Tetragonal LaBeSbO from first principles

This crystal was derived from LaZnSbO (P4/nmm) by replacing Zn by Be.

PBE: plane-wave DFT (VASP), gave the structure
B3LYP: hybrid DFT (VASP), at the PBE geometry
MACE-MPA-0: machine-learned potential, relaxed for itself
r2SCAN: meta-GGA DFT (VASP), at the PBE geometry

Computing times, on virtual CPUs of a shared server
Method | k-points | One run
PBE (VASP) | 7×7×3 | 64 s on 1 CPU
r2SCAN (VASP) | 7×7×3 | 7.9 min on 1 CPU
B3LYP (VASP) | 4×4×2 | 5.5 min on 4 CPUs
MACE-MPA-0 | n/a | under 1 s on 1 CPU
One run is the wall time to compute the 8-atom cell from scratch, at fixed geometry with those k-points, plus any analysis of its bands, orbitals and charges, which differs between methods.

Spin-orbit coupling is left out of the properties listed below, though the crystal holds Sb.

{"space_group": "P4/nmm (No. 129, origin choice 1)", "abc_angstrom": [4.119, 4.119, 9.434], "angles": [90, 90, 90], "sites": [["O", "2a", 0, 0, 0], ["Be", "2b", 0, 0, 0.5], ["Sb", "2c", 0, 0.5, 0.342], ["La", "2c", 0.5, 0, 0.1282]]}

La has 4 O at 2.39 Å; Be has 4 Sb at 2.54 Å.

At 0 K, PBE finds it unstable against strain.

Property | Method and value
Band gap (eV) | PBE gives 0.50, B3LYP gives 1.65, r2SCAN gives 0.73
Formation energy (eV/atom) | PBE gives −1.678
Volume per atom (Å³) | PBE gives 20.00, MACE-MPA-0 gives 19.78
Harmonic-mean electron mass (m_e) | PBE gives 0.361, r2SCAN gives 0.334
Harmonic-mean hole mass (m_e) | PBE gives 0.27, r2SCAN gives 0.29
Highest TO phonon at Γ (cm⁻¹) | PBE gives 462, MACE-MPA-0 gives 470

In PBE the gap is direct; the valence edge is mainly Sb p. RevPBE in the program GPAW has no result, as it didn't converge within the allowed steps.